Relaxed structures: Li2MgBr4

In Li2MgBr4, one Mg atom in 8 was replaced by Zn, Au or Bi. All runs used one cell of 56 atoms, in which the atoms and the lattice relaxed.

Li2MgBr4 (Cmmm), relaxed in r2SCAN+D3(BJ)-ATM:
{"group": "Cmmm", "cell": {"a": 7.708, "b": 10.92, "c": 3.837}, "sites": [["Br", "4g", 0.2411, 0.5, 0], ["Br", "4j", 0, 0.2564, 0.5], ["Li", "4e", 0.25, 0.25, 0], ["Mg", "2c", 0, 0.5, 0.5]]}

Zn substituting for Mg in Li2MgBr4 (Cmmm), 1 in 8, relaxed in HSE06:
{"group": "Fmmm", "cell": {"a": 15.431, "b": 15.646, "c": 22.079}, "sites": [["Br", "8i", 0, 0, 0.1205], ["Br", "8i", 0, 0, 0.3812], ["Br", "16j", 0.25, 0.25, 0.1293], ["Br", "16m", 0, 0.2498, 0.1294], ["Br", "16n", 0.2498, 0, 0.3794], ["Br", "16o", 0.1231, 0.1172, 0.5], ["Br", "16o", 0.1254, 0.1183, 0], ["Br", "32p", 0.125, 0.1316, 0.2501], ["Li", "32p", 0.1247, 0.125, 0.3754], ["Li", "32p", 0.1251, 0.1249, 0.125], ["Mg", "4a", 0, 0, 0], ["Mg", "8c", 0, 0.25, 0.25], ["Mg", "8f", 0.25, 0.25, 0.25], ["Mg", "8g", 0.2493, 0, 0.5], ["Zn", "4b", 0, 0, 0.5]]}

Zn substituting for Mg in Li2MgBr4 (Cmmm), 1 in 8, relaxed in PBEsol:
{"group": "Fmmm", "cell": {"a": 15.264, "b": 15.408, "c": 21.757}, "sites": [["Br", "8i", 0, 0, 0.122], ["Br", "8i", 0, 0, 0.3804], ["Br", "16j", 0.25, 0.25, 0.1278], ["Br", "16m", 0, 0.2497, 0.128], ["Br", "16n", 0.2498, 0, 0.378], ["Br", "16o", 0.1223, 0.1188, 0.5], ["Br", "16o", 0.1255, 0.1205, 0], ["Br", "32p", 0.125, 0.1294, 0.2502], ["Li", "32p", 0.1247, 0.125, 0.3753], ["Li", "32p", 0.1251, 0.1249, 0.125], ["Mg", "4a", 0, 0, 0], ["Mg", "8c", 0, 0.25, 0.25], ["Mg", "8f", 0.25, 0.25, 0.25], ["Mg", "8g", 0.2491, 0, 0.5], ["Zn", "4b", 0, 0, 0.5]]}

Zn substituting for Mg in Li2MgBr4 (Cmmm), 1 in 8, relaxed in r2SCAN:
{"group": "Fmmm", "cell": {"a": 15.427, "b": 15.581, "c": 22.023}, "sites": [["Br", "8i", 0, 0, 0.1211], ["Br", "8i", 0, 0, 0.3809], ["Br", "16j", 0.25, 0.25, 0.1287], ["Br", "16m", 0, 0.2498, 0.1289], ["Br", "16n", 0.2497, 0, 0.3789], ["Br", "16o", 0.1227, 0.118, 0.5], ["Br", "16o", 0.1255, 0.1192, 0], ["Br", "32p", 0.125, 0.1307, 0.2501], ["Li", "32p", 0.1246, 0.125, 0.3754], ["Li", "32p", 0.1252, 0.1249, 0.125], ["Mg", "4a", 0, 0, 0], ["Mg", "8c", 0, 0.25, 0.25], ["Mg", "8f", 0.25, 0.25, 0.25], ["Mg", "8g", 0.2491, 0, 0.5], ["Zn", "4b", 0, 0, 0.5]]}

Zn substituting for Mg in Li2MgBr4 (Cmmm), 1 in 8, relaxed in r2SCAN+D3(BJ)-ATM:
{"group": "Fmmm", "cell": {"a": 15.324, "b": 15.41, "c": 21.82}, "sites": [["Br", "8i", 0, 0, 0.1218], ["Br", "8i", 0, 0, 0.38], ["Br", "16j", 0.25, 0.25, 0.128], ["Br", "16m", 0, 0.2498, 0.1281], ["Br", "16n", 0.2498, 0, 0.3781], ["Br", "16o", 0.1228, 0.1193, 0.5], ["Br", "16o", 0.1255, 0.1206, 0], ["Br", "32p", 0.125, 0.1293, 0.2501], ["Li", "32p", 0.1247, 0.125, 0.3753], ["Li", "32p", 0.1251, 0.1249, 0.125], ["Mg", "4a", 0, 0, 0], ["Mg", "8c", 0, 0.25, 0.25], ["Mg", "8f", 0.25, 0.25, 0.25], ["Mg", "8g", 0.2492, 0, 0.5], ["Zn", "4b", 0, 0, 0.5]]}

Au substituting for Mg in Li2MgBr4 (Cmmm), 1 in 8, spin-polarized, relaxed in HSE06:
{"group": "Fmmm", "cell": {"a": 15.584, "b": 15.731, "c": 21.924}, "sites": [["Au", "4b", 0, 0, 0.5], ["Br", "8i", 0, 0, 0.1218], ["Br", "8i", 0, 0, 0.3837], ["Br", "16j", 0.25, 0.25, 0.1294], ["Br", "16m", 0, 0.2498, 0.1288], ["Br", "16n", 0.2491, 0, 0.1216], ["Br", "16o", 0.1231, 0.1174, 0], ["Br", "16o", 0.1346, 0.1229, 0.5], ["Br", "32p", 0.1247, 0.1324, 0.2507], ["Li", "32p", 0.1242, 0.1237, 0.1253], ["Li", "32p", 0.1285, 0.1287, 0.3776], ["Mg", "4a", 0, 0, 0], ["Mg", "8c", 0, 0.25, 0.25], ["Mg", "8f", 0.25, 0.25, 0.25], ["Mg", "8g", 0.2483, 0, 0]]}

Au substituting for Mg in Li2MgBr4 (Cmmm), 1 in 8, spin-polarized, relaxed in PBEsol:
{"group": "Fmmm", "cell": {"a": 15.388, "b": 15.46, "c": 21.652}, "sites": [["Au", "4b", 0, 0, 0.5], ["Br", "8i", 0, 0, 0.1229], ["Br", "8i", 0, 0, 0.3823], ["Br", "16j", 0.25, 0.25, 0.1281], ["Br", "16m", 0, 0.2499, 0.1275], ["Br", "16n", 0.2496, 0, 0.1228], ["Br", "16o", 0.1236, 0.1198, 0], ["Br", "16o", 0.1335, 0.1253, 0.5], ["Br", "32p", 0.1247, 0.1299, 0.2507], ["Li", "32p", 0.1245, 0.1242, 0.1251], ["Li", "32p", 0.1276, 0.1277, 0.377], ["Mg", "4a", 0, 0, 0], ["Mg", "8c", 0, 0.25, 0.25], ["Mg", "8f", 0.25, 0.25, 0.25], ["Mg", "8g", 0.2491, 0, 0]]}

Au substituting for Mg in Li2MgBr4 (Cmmm), 1 in 8, spin-polarized, relaxed in r2SCAN:
{"group": "Fmmm", "cell": {"a": 15.569, "b": 15.649, "c": 21.896}, "sites": [["Au", "4b", 0, 0, 0.5], ["Br", "8i", 0, 0, 0.1222], ["Br", "8i", 0, 0, 0.3827], ["Br", "16j", 0.25, 0.25, 0.1291], ["Br", "16m", 0, 0.2499, 0.1283], ["Br", "16n", 0.2494, 0, 0.122], ["Br", "16o", 0.1233, 0.1185, 0], ["Br", "16o", 0.1344, 0.1244, 0.5], ["Br", "32p", 0.1246, 0.1313, 0.2507], ["Li", "32p", 0.1243, 0.124, 0.1252], ["Li", "32p", 0.1279, 0.1282, 0.3774], ["Mg", "4a", 0, 0, 0], ["Mg", "8c", 0, 0.25, 0.25], ["Mg", "8f", 0.25, 0.25, 0.25], ["Mg", "8g", 0.2486, 0, 0]]}

Au substituting for Mg in Li2MgBr4 (Cmmm), 1 in 8, spin-polarized, relaxed in r2SCAN+D3(BJ)-ATM:
{"group": "Fmmm", "cell": {"a": 15.455, "b": 15.47, "c": 21.709}, "sites": [["Au", "4b", 0, 0, 0.5], ["Br", "8i", 0, 0, 0.1228], ["Br", "8i", 0, 0, 0.3816], ["Br", "16j", 0.25, 0.25, 0.1284], ["Br", "16m", 0, 0.25, 0.1276], ["Br", "16n", 0.2496, 0, 0.1226], ["Br", "16o", 0.1235, 0.1198, 0], ["Br", "16o", 0.1341, 0.1259, 0.5], ["Br", "32p", 0.1246, 0.1299, 0.2507], ["Li", "32p", 0.1245, 0.1242, 0.1251], ["Li", "32p", 0.1276, 0.1278, 0.3771], ["Mg", "4a", 0, 0, 0], ["Mg", "8c", 0, 0.25, 0.25], ["Mg", "8f", 0.25, 0.25, 0.25], ["Mg", "8g", 0.249, 0, 0]]}

Bi substituting for Mg in Li2MgBr4 (Cmmm), 1 in 8, spin-polarized, relaxed in HSE06:
{"group": "Fmmm", "cell": {"a": 15.696, "b": 15.852, "c": 22.067}, "sites": [["Bi", "4b", 0, 0, 0.5], ["Br", "8i", 0, 0, 0.1218], ["Br", "8i", 0, 0, 0.3704], ["Br", "16j", 0.25, 0.25, 0.1306], ["Br", "16m", 0, 0.2453, 0.1219], ["Br", "16n", 0.2487, 0, 0.3706], ["Br", "16o", 0.1183, 0.1188, 0], ["Br", "16o", 0.1236, 0.1498, 0.5], ["Br", "32p", 0.1332, 0.1249, 0.25], ["Li", "32p", 0.1236, 0.123, 0.126], ["Li", "32p", 0.1275, 0.1305, 0.3748], ["Mg", "4a", 0, 0, 0], ["Mg", "8d", 0.25, 0, 0.25], ["Mg", "8f", 0.25, 0.25, 0.25], ["Mg", "8h", 0, 0.2387, 0]]}

Bi substituting for Mg in Li2MgBr4 (Cmmm), 1 in 8, spin-polarized, relaxed in PBEsol:
{"group": "Fmmm", "cell": {"a": 15.412, "b": 15.66, "c": 21.776}, "sites": [["Bi", "4b", 0, 0, 0.5], ["Br", "8i", 0, 0, 0.1228], ["Br", "8i", 0, 0, 0.3688], ["Br", "16j", 0.25, 0.25, 0.1292], ["Br", "16m", 0, 0.2462, 0.1229], ["Br", "16n", 0.2482, 0, 0.372], ["Br", "16o", 0.1211, 0.119, 0], ["Br", "16o", 0.1264, 0.1492, 0.5], ["Br", "32p", 0.1307, 0.1249, 0.2498], ["Li", "32p", 0.1246, 0.1234, 0.1255], ["Li", "32p", 0.1266, 0.1292, 0.3749], ["Mg", "4a", 0, 0, 0], ["Mg", "8d", 0.25, 0, 0.25], ["Mg", "8f", 0.25, 0.25, 0.25], ["Mg", "8h", 0, 0.239, 0]]}

Bi substituting for Mg in Li2MgBr4 (Cmmm), 1 in 8, spin-polarized, relaxed in r2SCAN:
{"group": "Fmmm", "cell": {"a": 15.614, "b": 15.842, "c": 22.032}, "sites": [["Bi", "4b", 0, 0, 0.5], ["Br", "8i", 0, 0, 0.1221], ["Br", "8i", 0, 0, 0.3697], ["Br", "16j", 0.25, 0.25, 0.1303], ["Br", "16m", 0, 0.2457, 0.1223], ["Br", "16n", 0.2484, 0, 0.3712], ["Br", "16o", 0.1193, 0.1189, 0], ["Br", "16o", 0.125, 0.1499, 0.5], ["Br", "32p", 0.1321, 0.1249, 0.2499], ["Li", "32p", 0.1242, 0.1232, 0.1257], ["Li", "32p", 0.1271, 0.1301, 0.3748], ["Mg", "4a", 0, 0, 0], ["Mg", "8d", 0.25, 0, 0.25], ["Mg", "8f", 0.25, 0.25, 0.25], ["Mg", "8h", 0, 0.239, 0]]}

Bi substituting for Mg in Li2MgBr4 (Cmmm), 1 in 8, spin-polarized, relaxed in r2SCAN+D3(BJ)-ATM:
{"group": "Fmmm", "cell": {"a": 15.432, "b": 15.732, "c": 21.838}, "sites": [["Bi", "4b", 0, 0, 0.5], ["Br", "8i", 0, 0, 0.1228], ["Br", "8i", 0, 0, 0.3689], ["Br", "16j", 0.25, 0.25, 0.1296], ["Br", "16m", 0, 0.2461, 0.1229], ["Br", "16n", 0.2481, 0, 0.372], ["Br", "16o", 0.1207, 0.1189, 0], ["Br", "16o", 0.1267, 0.1496, 0.5], ["Br", "32p", 0.1308, 0.1248, 0.2498], ["Li", "32p", 0.1245, 0.1233, 0.1257], ["Li", "32p", 0.1268, 0.1296, 0.3748], ["Mg", "4a", 0, 0, 0], ["Mg", "8d", 0.25, 0, 0.25], ["Mg", "8f", 0.25, 0.25, 0.25], ["Mg", "8h", 0, 0.2391, 0]]}
